Computed properties of Ti4Co2AlGa5 (I4mm)

This crystal was derived from Mn2CoAl3 (P4/mmm) by replacing Mn by Ti, then replacing 83.3% of the Al by Ga in an ordered pattern.

How was it computed?
The DFT code relaxed the cell in r2SCAN, with the DFT code's soft PAW datasets, plane waves to 500 eV, Gaussian smearing of 0.1 eV. A copy was also relaxed with the hybrid HSE06 and PBEsol.

Computing times, on virtual CPUs of a shared AMD EPYC server
Method | k-points | One run
r2SCAN | 8×8×8 | 2.6 min on 2 CPUs
PBEsol | 8×8×8 | 2.6 min on 1 CPU
HSE06 | 8×8×8 | 2.5 min on 16 CPUs
PBEsol+DMFT (w2dynamics) | 10×10×10 | not given
One run is the wall time to compute the 12-atom cell from scratch, at fixed geometry with those k-points, plus any analysis of its bands, orbitals and charges, which differs between methods. DMFT's k-points and times are for primitive cells, which can have fewer atoms, and one run covers its bands and all the iterations of its loop.

r2SCAN tends to overstate a metal's moments. HSE06 tends to make a metal's bands too wide and its moments too large, so a GGA is often nearer to measurement. The spins were started parallel, and another order may lie lower.

What does the calculation predict?
Method | Formation energy (eV/atom) | Spin moment per atom (μB) | Volume per atom (Å³) | Bulk modulus (GPa)
r2SCAN | −0.439 | 0.11 | 14.22 | n/a
HSE06 | n/a | 0.23 | n/a | n/a
PBEsol | −0.470 | 0.07 | 13.94 | 143

It has no band gap in r2SCAN, and the states at the Fermi level are mainly Ti d. It has none in HSE06 either. Dynamical mean-field theory (PBEsol+DMFT in w2dynamics; U = 7.3 eV and J = 0.88 eV on Co d; U = 3.7 eV and J = 0.57 eV on Ti d) describes the paramagnet at 600 K. Such results depend on U and J. The paramagnet is a Fermi liquid. It has a mass enhancement of 1.5 and no large unscreened d moment.

What is known of its stability?
At 0 K, r2SCAN finds no imaginary vibration at the zone centre. Its r2SCAN energy of mixing from Ti2CoAl3 and Ti2CoGa3 in the P4/mmm structure is −14 meV/atom.

Where are the atoms?
The crystal is tetragonal (I4mm). Its primitive cell in POSCAR format:
Ti4Co2AlGa5
1.0
-2.8352 2.8352 0
-2.8352 -2.8352 0
2.8352 0 10.6146
Ga Al Ti Co
5 1 4 2
Direct
0.2495 0.7495 0.499
0.7495 0.2495 0.499
0.0675 0.5675 0.135
0.5674 0.0674 0.1349
0.432 0.932 0.864
0.9355 0.4355 0.8709
0.1569 0.1569 0.3138
0.6569 0.6569 0.3138
0.342 0.342 0.684
0.842 0.842 0.684
0.0004 0.0004 0.0008
0.5004 0.5004 0.0008